Relaxed structures: MoAg

In MoAg, every Mo atom was replaced by Nb or W. Each began in the structure of MoAg, and the atoms and the lattice relaxed within its symmetry.

MoAg (Cmmm), unstable to distortion according to a learned potential, relaxed in optB88-vdW (Quantum ESPRESSO):
{"group": "Cmmm", "cell": {"a": 3.379, "b": 4.109, "c": 4.719}, "sites": [["Ag", "2c", 0, 0.5, 0.5], ["Mo", "2a", 0, 0, 0]]}

NbAg (Cmmm), unstable to distortion according to a learned potential, relaxed in optB88-vdW (Quantum ESPRESSO):
{"group": "Cmmm", "cell": {"a": 3.337, "b": 4.329, "c": 4.873}, "sites": [["Ag", "2c", 0, 0.5, 0.5], ["Nb", "2a", 0, 0, 0]]}

WAg (Cmmm), unstable to distortion according to a learned potential, relaxed in PBEsol (VASP):
{"group": "Cmmm", "cell": {"a": 3.042, "b": 4.367, "c": 4.845}, "sites": [["Ag", "2c", 0, 0.5, 0.5], ["W", "2a", 0, 0, 0]]}

WAg (Cmmm), unstable to distortion according to a learned potential, relaxed in optB88-vdW (Quantum ESPRESSO):
{"group": "Cmmm", "cell": {"a": 3.059, "b": 4.421, "c": 4.935}, "sites": [["Ag", "2c", 0, 0.5, 0.5], ["W", "2a", 0, 0, 0]]}

WAg (Cmmm), unstable to distortion according to a learned potential, relaxed in r2SCAN (GPAW):
{"group": "Cmmm", "cell": {"a": 3.039, "b": 4.407, "c": 4.928}, "sites": [["Ag", "2c", 0, 0.5, 0.5], ["W", "2a", 0, 0, 0]]}

NbAg (Cmmm), held on the lattice of MoAg, relaxed in PBEsol (VASP):
{"group": "Cmmm", "cell": {"a": 3.346, "b": 4.062, "c": 4.639}, "sites": [["Ag", "2c", 0, 0.5, 0.5], ["Nb", "2a", 0, 0, 0]]}

NbAg (Cmmm), held on the lattice of MoAg, relaxed in optB88-vdW (Quantum ESPRESSO):
{"group": "Cmmm", "cell": {"a": 3.379, "b": 4.109, "c": 4.719}, "sites": [["Ag", "2c", 0, 0.5, 0.5], ["Nb", "2a", 0, 0, 0]]}
